CaLaPTe (R3m)

The starting structure is a calculated one from the Alexandria database (agm005213585).

Method
The geometry is from HSE06 (our DFT code, 420 eV cutoff) under symmetry constraints. Single-point runs followed with r2SCAN+SOC (our DFT code). Values from r2SCAN (our DFT code) follow a separate relaxation.

Computing times, on virtual CPUs of a shared AMD EPYC server
Method | k-points | One run
HSE06 (our DFT code) | 8×8×8 | 52 s on 6 CPUs
HSE06 (VASP) | 4×4×4 | not given
r2SCAN (our DFT code) | 8×8×8 | 52 s on 1 CPU
r2SCAN+SOC (our DFT code) | 8×8×8 | 3.6 min on 1 CPU
mBEEF (VASP) | 8×8×8 | not given
HSE12 (our DFT code) | 4×4×4 | 63 s on 1 CPU
One run is the wall time to compute the 4-atom cell from scratch, at fixed geometry with those k-points, plus any analysis of its bands, orbitals and charges, which differs between methods. Semilocal runs correct the energies, forces and stresses of HSE06 (VASP) and HSE12 (our DFT code) for a coarse k-mesh, and a single run's time leaves them out.

The formation energy's elemental references include orthorhombic P.

Structure
data_CaLaPTe
_symmetry_space_group_name_H-M 'R3m'
_symmetry_Int_Tables_number 160
_cell_length_a 4.373
_cell_length_b 4.373
_cell_length_c 21.7
_cell_angle_alpha 90
_cell_angle_beta 90
_cell_angle_gamma 120
loop_
_atom_site_label
_atom_site_fract_x
_atom_site_fract_y
_atom_site_fract_z
P1 0 0 0.7428
Ca1 0 0 0.9999
Te1 0 0 0.2428
La1 0 0 0.4785

Ca has 3 P at 3.02 and 3 Te at 3.20 Å; La has 3 P at 2.94 and 3 Te at 3.30 Å.

Properties
Property | Method and value
Band gap (eV) | HSE06 gives 1.37, r2SCAN gives 1.15, r2SCAN+SOC gives 0.97
Formation energy (eV/atom) | HSE06 gives −1.763, r2SCAN gives −1.821
Volume per atom (Å³) | HSE06 gives 29.94, r2SCAN gives 30.15
Harmonic-mean electron mass (m_e) | r2SCAN gives 0.399, r2SCAN+SOC gives 0.394
Harmonic-mean hole mass (m_e) | r2SCAN gives 0.42, r2SCAN+SOC gives 0.36

In HSE06 the gap is indirect; the valence edge is mainly Te p and P p; the conduction edge is mainly La d and Ca d. Local-orbital LDA in the program CP2K disagrees on the band gap, giving 0.62 eV.

Stability
At 0 K, PBEsol in our DFT code finds no imaginary vibration at the zone centre.